Relaxed structures: Hf2WTiC4

In Hf2WTiC4, one C atom in 16 (next to 3 Hf and 3 W) was replaced by O, P or Se. All runs used one cell of 32 atoms, in which the atoms and the lattice relaxed.

Hf2WTiC4 (R3m), relaxed in r2SCAN+D3(BJ):
{"group": "R3m", "cell": {"a": 3.166, "c": 30.943}, "sites": [["C", "3a", 0, 0, 0.1209], ["C", "3a", 0, 0, 0.3748], ["C", "3a", 0, 0, 0.6297], ["C", "3a", 0, 0, 0.8753], ["Hf", "3a", 0, 0, 0.2517], ["Hf", "3a", 0, 0, 0.4973], ["Ti", "3a", 0, 0, 0.7476], ["W", "3a", 0, 0, 0.0027]]}

O substituting for C (next to 3 Hf and 3 W) in Hf2WTiC4 (R3m), 1 in 16, relaxed in r2SCAN:
{"group": "R3m", "cell": {"a": 6.369, "c": 31.007}, "sites": [["C", "3a", 0, 0, 0.1205], ["C", "3a", 0, 0, 0.3792], ["C", "3a", 0, 0, 0.624], ["C", "9b", 0.0003, 0.5002, 0.3788], ["C", "9b", 0.0014, 0.5007, 0.8714], ["C", "9b", 0.0024, 0.5012, 0.6243], ["C", "9b", 0.1684, 0.3367, 0.4604], ["Hf", "3a", 0, 0, 0.0018], ["Hf", "3a", 0, 0, 0.249], ["Hf", "9b", 0.0047, 0.5023, 0.2488], ["Hf", "9b", 0.167, 0.334, 0.3364], ["O", "3a", 0, 0, 0.8719], ["Ti", "3a", 0, 0, 0.755], ["Ti", "9b", 0.003, 0.5015, 0.7513], ["W", "3a", 0, 0, 0.4964], ["W", "9b", 0.1858, 0.3716, 0.8294]]}

O substituting for C (next to 3 Hf and 3 W) in Hf2WTiC4 (R3m), 1 in 16, relaxed in PBEsol:
{"group": "R3m", "cell": {"a": 6.327, "c": 30.798}, "sites": [["C", "3a", 0, 0, 0.1204], ["C", "3a", 0, 0, 0.3793], ["C", "3a", 0, 0, 0.8758], ["C", "9b", 0.0037, 0.5018, 0.3732], ["C", "9b", 0.167, 0.3339, 0.4543], ["C", "9b", 0.1671, 0.3342, 0.9621], ["C", "9b", 0.1677, 0.3355, 0.2089], ["Hf", "3a", 0, 0, 0.2512], ["Hf", "3a", 0, 0, 0.498], ["Hf", "9b", 0.0005, 0.5002, 0.4969], ["Hf", "9b", 0.169, 0.338, 0.5845], ["O", "3a", 0, 0, 0.6295], ["Ti", "3a", 0, 0, 0.7455], ["Ti", "9b", 0.1678, 0.3357, 0.0819], ["W", "3a", 0, 0, 0.003], ["W", "9b", 0.035, 0.5175, 0.0041]]}

O substituting for C (next to 3 Hf and 3 W) in Hf2WTiC4 (R3m), 1 in 16, relaxed in r2SCAN+D3(BJ):
{"group": "R3m", "cell": {"a": 6.348, "c": 30.901}, "sites": [["C", "3a", 0, 0, 0.1207], ["C", "3a", 0, 0, 0.3795], ["C", "3a", 0, 0, 0.8759], ["C", "9b", 0.0035, 0.5017, 0.373], ["C", "9b", 0.1669, 0.3338, 0.4545], ["C", "9b", 0.1672, 0.3345, 0.9619], ["C", "9b", 0.1679, 0.3357, 0.209], ["Hf", "3a", 0, 0, 0.251], ["Hf", "3a", 0, 0, 0.4982], ["Hf", "9b", 0.0007, 0.5003, 0.4969], ["Hf", "9b", 0.169, 0.338, 0.5845], ["O", "3a", 0, 0, 0.6285], ["Ti", "3a", 0, 0, 0.7451], ["Ti", "9b", 0.168, 0.336, 0.082], ["W", "3a", 0, 0, 0.0034], ["W", "9b", 0.0375, 0.5188, 0.004]]}

P substituting for C (next to 3 Hf and 3 W) in Hf2WTiC4 (R3m), 1 in 16, relaxed in r2SCAN:
{"group": "R3m", "cell": {"a": 6.437, "c": 31.242}, "sites": [["C", "3a", 0, 0, 0.1258], ["C", "3a", 0, 0, 0.6177], ["C", "3a", 0, 0, 0.8785], ["C", "9b", 0.0009, 0.5004, 0.1253], ["C", "9b", 0.0014, 0.5007, 0.8788], ["C", "9b", 0.0035, 0.5018, 0.3717], ["C", "9b", 0.0058, 0.5029, 0.626], ["Hf", "3a", 0, 0, 0.5022], ["Hf", "3a", 0, 0, 0.7509], ["Hf", "9b", 0.0096, 0.5048, 0.7503], ["Hf", "9b", 0.1667, 0.3335, 0.8374], ["P", "3a", 0, 0, 0.3647], ["Ti", "3a", 0, 0, 0.2551], ["Ti", "9b", 0.0045, 0.5022, 0.2512], ["W", "3a", 0, 0, 0.9935], ["W", "9b", 0.1921, 0.3841, 0.3299]]}

P substituting for C (next to 3 Hf and 3 W) in Hf2WTiC4 (R3m), 1 in 16, relaxed in PBEsol:
{"group": "R3m", "cell": {"a": 6.392, "c": 31.02}, "sites": [["C", "3a", 0, 0, 0.1174], ["C", "3a", 0, 0, 0.379], ["C", "3a", 0, 0, 0.6261], ["C", "9b", 0.0008, 0.5004, 0.6254], ["C", "9b", 0.0017, 0.5009, 0.3791], ["C", "9b", 0.0024, 0.5012, 0.8715], ["C", "9b", 0.003, 0.5015, 0.1261], ["Hf", "3a", 0, 0, 0.0024], ["Hf", "3a", 0, 0, 0.2502], ["Hf", "9b", 0.0002, 0.5001, 0.004], ["Hf", "9b", 0.0097, 0.5049, 0.2504], ["P", "3a", 0, 0, 0.8648], ["Ti", "3a", 0, 0, 0.7546], ["Ti", "9b", 0.0032, 0.5016, 0.7513], ["W", "3a", 0, 0, 0.4947], ["W", "9b", 0.1906, 0.3811, 0.8292]]}

P substituting for C (next to 3 Hf and 3 W) in Hf2WTiC4 (R3m), 1 in 16, relaxed in r2SCAN+D3(BJ):
{"group": "R3m", "cell": {"a": 6.414, "c": 31.133}, "sites": [["C", "3a", 0, 0, 0.3742], ["C", "3a", 0, 0, 0.6214], ["C", "3a", 0, 0, 0.8825], ["C", "9b", 0.1671, 0.3342, 0.708], ["C", "9b", 0.1675, 0.3349, 0.9545], ["C", "9b", 0.1682, 0.3363, 0.4617], ["C", "9b", 0.1692, 0.3384, 0.2074], ["Hf", "3a", 0, 0, 0.7492], ["Hf", "3a", 0, 0, 0.9977], ["Hf", "9b", 0.0001, 0.5, 0.996], ["Hf", "9b", 0.1714, 0.3429, 0.0831], ["P", "3a", 0, 0, 0.1353], ["Ti", "3a", 0, 0, 0.245], ["Ti", "9b", 0.1687, 0.3373, 0.5821], ["W", "3a", 0, 0, 0.5061], ["W", "9b", 0.05, 0.525, 0.5036]]}

Se substituting for C (next to 3 Hf and 3 W) in Hf2WTiC4 (R3m), 1 in 16, relaxed in r2SCAN:
{"group": "R3m", "cell": {"a": 6.452, "c": 31.429}, "sites": [["C", "3a", 0, 0, 0.1264], ["C", "3a", 0, 0, 0.6168], ["C", "3a", 0, 0, 0.8785], ["C", "9b", 0.0014, 0.5007, 0.1254], ["C", "9b", 0.0017, 0.5008, 0.8788], ["C", "9b", 0.0037, 0.5018, 0.3715], ["C", "9b", 0.006, 0.503, 0.626], ["Hf", "3a", 0, 0, 0.5022], ["Hf", "3a", 0, 0, 0.7506], ["Hf", "9b", 0.0006, 0.5003, 0.5042], ["Hf", "9b", 0.0149, 0.5074, 0.7524], ["Se", "3a", 0, 0, 0.3654], ["Ti", "3a", 0, 0, 0.2545], ["Ti", "9b", 0.0033, 0.5017, 0.2503], ["W", "3a", 0, 0, 0.993], ["W", "9b", 0.1954, 0.3907, 0.329]]}

Se substituting for C (next to 3 Hf and 3 W) in Hf2WTiC4 (R3m), 1 in 16, relaxed in PBEsol:
{"group": "R3m", "cell": {"a": 6.405, "c": 31.193}, "sites": [["C", "3a", 0, 0, 0.1209], ["C", "3a", 0, 0, 0.3836], ["C", "3a", 0, 0, 0.8732], ["C", "9b", 0.1672, 0.3343, 0.2078], ["C", "9b", 0.1676, 0.3352, 0.4543], ["C", "9b", 0.1679, 0.3358, 0.962], ["C", "9b", 0.1681, 0.3363, 0.7073], ["Hf", "3a", 0, 0, 0.2502], ["Hf", "3a", 0, 0, 0.4975], ["Hf", "9b", 0.1671, 0.3342, 0.8292], ["Hf", "9b", 0.1741, 0.3482, 0.5809], ["Se", "3a", 0, 0, 0.6346], ["Ti", "3a", 0, 0, 0.7458], ["Ti", "9b", 0.1677, 0.3353, 0.0828], ["W", "3a", 0, 0, 0.0056], ["W", "9b", 0.0538, 0.5269, 0.0052]]}

Se substituting for C (next to 3 Hf and 3 W) in Hf2WTiC4 (R3m), 1 in 16, relaxed in r2SCAN+D3(BJ):
{"group": "R3m", "cell": {"a": 6.428, "c": 31.315}, "sites": [["C", "3a", 0, 0, 0.3735], ["C", "3a", 0, 0, 0.6213], ["C", "3a", 0, 0, 0.8834], ["C", "9b", 0.1673, 0.3347, 0.7079], ["C", "9b", 0.1676, 0.3352, 0.9545], ["C", "9b", 0.1682, 0.3365, 0.4618], ["C", "9b", 0.1693, 0.3385, 0.2074], ["Hf", "3a", 0, 0, 0.7496], ["Hf", "3a", 0, 0, 0.9977], ["Hf", "9b", 0.167, 0.334, 0.3291], ["Hf", "9b", 0.1741, 0.3482, 0.081], ["Se", "3a", 0, 0, 0.1346], ["Ti", "3a", 0, 0, 0.2456], ["Ti", "9b", 0.1681, 0.3361, 0.5829], ["W", "3a", 0, 0, 0.5066], ["W", "9b", 0.0565, 0.5283, 0.5046]]}
